Ta3HgN (Cmcm)

This crystal was built from Ta3ZnN (Cmcm) by replacing Zn by Hg.

r2SCAN: meta-GGA DFT (our DFT code), gave the structure
HSE06: hybrid DFT (our DFT code), at the r2SCAN geometry
PBEsol: plane-wave DFT (our DFT code), relaxed for itself

Computing times, on virtual CPUs of a shared AMD EPYC server
Method | k-points | One run
r2SCAN (our DFT code) | 10×10×4 | 1.7 min on 1 CPU
r2SCAN (VASP) | 10×10×4 | not given
PBEsol (our DFT code) | 10×10×4 | 77 s on 1 CPU
r2SCAN+SOC (our DFT code) | 10×10×4 | 79 s on 4 CPUs
HSE06 (our DFT code) | 10×10×4 | 53 s on 12 CPUs
One run is the wall time to compute the 10-atom cell from scratch, at fixed geometry with those k-points, plus any analysis of its bands, orbitals and charges, which differs between methods.

HSE06 tends to make a metal's bands too wide and its moments too large, so a GGA is often nearer to measurement. The density of states is a broadened average over interpolated bands, and can be 20% or more from the value at the Fermi level itself.

Formation energy (eV/atom): r2SCAN gives −0.408, PBEsol gives −0.469
Volume per atom (Å³): r2SCAN gives 15.57, PBEsol gives 15.29
Bulk modulus (GPa): PBEsol gives 221
Density of states at E_F (states/eV per atom): r2SCAN gives 0.41, HSE06 gives 0.33, PBEsol gives 0.46
Shear modulus (GPa): PBEsol gives 73
Debye temperature from elasticity (K): PBEsol gives 285

It has no band gap in r2SCAN, and the states at the Fermi level are mainly Ta d. It has none in HSE06 either.

At 0 K, PBEsol finds no imaginary vibration at the zone centre.

The crystal is orthorhombic (Cmcm). Its primitive cell in JSON:
{"lattice_angstrom": [[1.5171, -5.5959, 0.0], [1.5171, 5.5959, 0.0], [0.0, 0.0, 9.1675]], "species": ["N", "N", "Hg", "Hg", "Ta", "Ta", "Ta", "Ta", "Ta", "Ta"], "fractional": [[0.0, 0.0, 0.0], [0.0, 0.0, 0.5], [0.2478, 0.7522, 0.25], [0.7522, 0.2478, 0.75], [0.9806, 0.0194, 0.25], [0.0194, 0.9806, 0.75], [0.628, 0.372, 0.018], [0.372, 0.628, 0.982], [0.372, 0.628, 0.518], [0.628, 0.372, 0.482]]}